Relaxed structures: GeSiO4

One point defect at a time was put into GeSiO4: O vacancy (next to 2 Ge and 1 Si); Si vacancy; Ge-on-Si antisite. The perfect cell has 24 atoms. Its lattice was held, and the atoms relaxed.

A neutral O vacancy (next to 2 Ge and 1 Si) in GeSiO4 (Cmmm), 24-atom cell, relaxed in PBEsol (GPAW):
{"group": "Imm2", "cell": {"a": 6.14, "b": 11.179, "c": 6.084}, "sites": [["Ge", "4d", 0, 0.1266, 0.994], ["Ge", "4d", 0, 0.3848, 0.0207], ["O", "2a", 0, 0, 0.1994], ["O", "2a", 0, 0, 0.7947], ["O", "2b", 0, 0.5, 0.7907], ["O", "4d", 0, 0.2479, 0.2044], ["O", "4d", 0, 0.2558, 0.7991], ["O", "8e", 0.1843, 0.3778, 0.4861], ["O", "8e", 0.1852, 0.1243, 0.5026], ["Si", "2a", 0, 0, 0.4976], ["Si", "2b", 0, 0.5, 0.5172], ["Si", "4d", 0, 0.2497, 0.5027]]}

A neutral Si vacancy in GeSiO4 (Cmmm), 24-atom cell, spin-polarized, relaxed in PBEsol (GPAW):
{"group": "Immm", "cell": {"a": 6.084, "b": 6.14, "c": 11.179}, "sites": [["Ge", "4i", 0, 0, 0.1246], ["Ge", "4i", 0, 0, 0.3772], ["O", "4e", 0.2022, 0, 0], ["O", "4f", 0.2028, 0, 0.5], ["O", "8l", 0, 0.3033, 0.1402], ["O", "8l", 0, 0.3148, 0.3768], ["O", "8m", 0.2048, 0, 0.2513], ["Si", "2b", 0, 0.5, 0.5], ["Si", "4j", 0, 0.5, 0.2497]]}

A neutral Ge-on-Si antisite in GeSiO4 (Cmmm), 24-atom cell, relaxed in PBEsol (GPAW):
{"group": "Immm", "cell": {"a": 6.084, "b": 6.14, "c": 11.179}, "sites": [["Ge", "2d", 0, 0.5, 0], ["Ge", "4i", 0, 0, 0.1258], ["Ge", "4i", 0, 0, 0.3736], ["O", "4e", 0.202, 0, 0], ["O", "4f", 0.1958, 0, 0.5], ["O", "8l", 0, 0.309, 0.1317], ["O", "8l", 0, 0.314, 0.3759], ["O", "8m", 0.2039, 0, 0.2501], ["Si", "2b", 0, 0.5, 0.5], ["Si", "4j", 0, 0.5, 0.2527]]}
